Relaxed structures: Ir2ZnB2

Films of Ir2ZnB2 with (101) faces were cut to different thicknesses. Each has the bulk's composition, and bare surfaces. The in-plane lattice was held at the bulk's, and all atoms relaxed.

Ir2ZnB2 (I4/mmm), relaxed in PBEsol (VASP):
{"group": "I4/mmm", "cell": {"a": 2.962, "c": 12.556}, "sites": [["B", "4d", 0, 0.5, 0.25], ["Ir", "4e", 0, 0, 0.3737], ["Zn", "2a", 0, 0, 0]]}

The (101) surface of Ir2ZnB2 (I4/mmm), 5.8 Å film, relaxed in PBEsol (VASP):
10
Lattice="2.9613 0 0 -1.4806 6.4501 0 0 0 18.0247" pbc="T T F"
Ir 1.481 1.35 6.485
B 0 2.688 6.941
Zn 1.481 5.823 7.449
B 1.481 2.386 8.292
Ir 0 3.914 8.572
Ir 1.481 0.523 9.452
B 0 2.052 9.732
Zn 1.481 5.065 10.575
B 1.481 1.75 11.084
Ir 0 3.088 11.54

The (101) surface of Ir2ZnB2 (I4/mmm), 8.6 Å film, relaxed in PBEsol (VASP):
15
Lattice="2.9613 0 0 -1.4806 6.4501 0 0 0 20.9015" pbc="T T F"
Ir 1.481 1.377 6.521
B 0 2.729 6.944
Zn 1.481 5.791 7.385
B 1.481 2.447 8.307
Ir 0 3.971 8.596
Ir 1.481 0.572 9.344
B 0 2.079 9.741
Zn 1.481 5.109 10.451
B 1.481 1.688 11.161
Ir 0 3.195 11.557
Ir 0 6.246 12.306
B 0 1.32 12.594
Zn 1.481 4.426 13.516
B 1.481 1.038 13.958
Ir 0 2.39 14.38

The (101) surface of Ir2ZnB2 (I4/mmm), 11.5 Å film, relaxed in PBEsol (VASP):
20
Lattice="2.9613 0 0 -1.4806 6.4501 0 0 0 23.7783" pbc="T T F"
Ir 1.481 1.371 6.537
B 0 2.736 6.931
Zn 1.481 5.79 7.383
B 1.481 2.452 8.308
Ir 0 3.978 8.587
Ir 1.481 0.579 9.353
B 0 2.089 9.733
Zn 1.481 5.113 10.423
B 1.481 1.726 11.159
Ir 0 3.234 11.549
Ir 0 6.313 12.23
B 0 1.37 12.619
Zn 1.481 4.433 13.355
B 1.481 1.008 14.045
Ir 0 2.517 14.426
Ir 0 5.569 15.192
B 0 0.645 15.471
Zn 1.481 3.756 16.395
B 1.481 0.36 16.847
Ir 0 1.725 17.241
